Relaxed structures: BaHfSe3

In BaHfSe3, every Ba atom was replaced by Ca, Sr or Pb. Each began in the structure of BaHfSe3, and the atoms and the lattice relaxed within its symmetry.

BaHfSe3 (Amm2), unstable to distortion according to a learned potential, relaxed in PBEsol (VASP):
{"group": "Amm2", "cell": {"a": 5.154, "b": 7.307, "c": 7.327}, "sites": [["Ba", "2a", 0, 0, 0.0035], ["Hf", "2b", 0.5, 0, 0.5071], ["Se", "2a", 0, 0, 0.4775], ["Se", "4e", 0.5, 0.2439, 0.239]]}

BaHfSe3 (Amm2), unstable to distortion according to a learned potential, relaxed in LDA (GPAW):
{"group": "Amm2", "cell": {"a": 5.112, "b": 7.253, "c": 7.264}, "sites": [["Ba", "2a", 0, 0, 0.9871], ["Hf", "2b", 0.5, 0, 0.4775], ["Se", "2a", 0, 0, 0.5093], ["Se", "4e", 0.5, 0.2436, 0.7461]]}

BaHfSe3 (Amm2), unstable to distortion according to a learned potential, relaxed in SCAN (VASP):
{"group": "Amm2", "cell": {"a": 5.19, "b": 7.351, "c": 7.371}, "sites": [["Ba", "2a", 0, 0, 0.9992], ["Hf", "2b", 0.5, 0, 0.5056], ["Se", "2a", 0, 0, 0.4821], ["Se", "4e", 0.5, 0.2459, 0.2396]]}

CaHfSe3 (Amm2), unstable to distortion according to a learned potential, relaxed in r2SCAN (VASP):
{"group": "Amm2", "cell": {"a": 5.158, "b": 7.244, "c": 7.634}, "sites": [["Ca", "2a", 0, 0, 0.1049], ["Hf", "2b", 0.5, 0, 0.4821], ["Se", "2a", 0, 0, 0.4833], ["Se", "4e", 0.5, 0.2286, 0.1979]]}

CaHfSe3 (Amm2), unstable to distortion according to a learned potential, relaxed in PBEsol (VASP):
{"group": "Amm2", "cell": {"a": 5.115, "b": 7.211, "c": 7.532}, "sites": [["Ca", "2a", 0, 0, 0.1099], ["Hf", "2b", 0.5, 0, 0.4707], ["Se", "2a", 0, 0, 0.4952], ["Se", "4e", 0.5, 0.2282, 0.1951]]}

CaHfSe3 (Amm2), unstable to distortion according to a learned potential, relaxed in HSE06 (VASP):
{"group": "Amm2", "cell": {"a": 5.147, "b": 7.243, "c": 7.612}, "sites": [["Ca", "2a", 0, 0, 0.1073], ["Hf", "2b", 0.5, 0, 0.4791], ["Se", "2a", 0, 0, 0.4869], ["Se", "4e", 0.5, 0.2277, 0.1963]]}

SrHfSe3 (Amm2), unstable to distortion according to a learned potential, relaxed in PBEsol (VASP):
{"group": "Amm2", "cell": {"a": 5.169, "b": 7.226, "c": 7.445}, "sites": [["Hf", "2b", 0.5, 0, 0.4839], ["Se", "2a", 0, 0, 0.4895], ["Se", "4e", 0.5, 0.2346, 0.2123], ["Sr", "2a", 0, 0, 0.068]]}

SrHfSe3 (Amm2), unstable to distortion according to a learned potential, relaxed in HSE06 (VASP):
{"group": "Amm2", "cell": {"a": 5.195, "b": 7.259, "c": 7.512}, "sites": [["Hf", "2b", 0.5, 0, 0.4889], ["Se", "2a", 0, 0, 0.4828], ["Se", "4e", 0.5, 0.2357, 0.2143], ["Sr", "2a", 0, 0, 0.0658]]}

PbHfSe3 (Amm2), unstable to distortion according to a learned potential, relaxed in PBEsol (VASP):
{"group": "Amm2", "cell": {"a": 5.163, "b": 7.287, "c": 7.501}, "sites": [["Hf", "2b", 0.5, 0, 0.467], ["Pb", "2a", 0, 0, 0.109], ["Se", "2a", 0, 0, 0.489], ["Se", "4e", 0.5, 0.2346, 0.2005]]}

PbHfSe3 (Amm2), unstable to distortion according to a learned potential, relaxed in LDA (GPAW):
{"group": "Amm2", "cell": {"a": 5.12, "b": 7.235, "c": 7.423}, "sites": [["Hf", "2b", 0.5, 0, 0.4677], ["Pb", "2a", 0, 0, 0.1096], ["Se", "2a", 0, 0, 0.4903], ["Se", "4e", 0.5, 0.2335, 0.1993]]}

PbHfSe3 (Amm2), unstable to distortion according to a learned potential, relaxed in SCAN (VASP):
{"group": "Amm2", "cell": {"a": 5.175, "b": 7.293, "c": 7.605}, "sites": [["Hf", "2b", 0.5, 0, 0.4915], ["Pb", "2a", 0, 0, 0.0973], ["Se", "2a", 0, 0, 0.4664], ["Se", "4e", 0.5, 0.2333, 0.2054]]}

PbHfSe3 (Amm2), unstable to distortion according to a learned potential, relaxed in HSE06 (VASP):
{"group": "Amm2", "cell": {"a": 5.202, "b": 7.301, "c": 7.584}, "sites": [["Hf", "2b", 0.5, 0, 0.4818], ["Pb", "2a", 0, 0, 0.1034], ["Se", "2a", 0, 0, 0.4743], ["Se", "4e", 0.5, 0.233, 0.2033]]}

SrHfSe3 (Amm2), held on the lattice of BaHfSe3, relaxed in r2SCAN (VASP):
{"group": "Amm2", "cell": {"a": 5.21, "b": 7.375, "c": 7.38}, "sites": [["Hf", "2b", 0.5, 0, 0.4919], ["Se", "2a", 0, 0, 0.4873], ["Se", "4e", 0.5, 0.2343, 0.2153], ["Sr", "2a", 0, 0, 0.0562]]}

SrHfSe3 (Amm2), held on the lattice of BaHfSe3, relaxed in PBEsol (VASP):
{"group": "Amm2", "cell": {"a": 5.155, "b": 7.306, "c": 7.328}, "sites": [["Hf", "2b", 0.5, 0, 0.4825], ["Se", "2a", 0, 0, 0.4991], ["Se", "4e", 0.5, 0.2323, 0.2104], ["Sr", "2a", 0, 0, 0.0636]]}

SrHfSe3 (Amm2), held on the lattice of BaHfSe3, relaxed in HSE06 (VASP):
{"group": "Amm2", "cell": {"a": 5.202, "b": 7.355, "c": 7.36}, "sites": [["Hf", "2b", 0.5, 0, 0.4885], ["Se", "2a", 0, 0, 0.4912], ["Se", "4e", 0.5, 0.2329, 0.2126], ["Sr", "2a", 0, 0, 0.061]]}
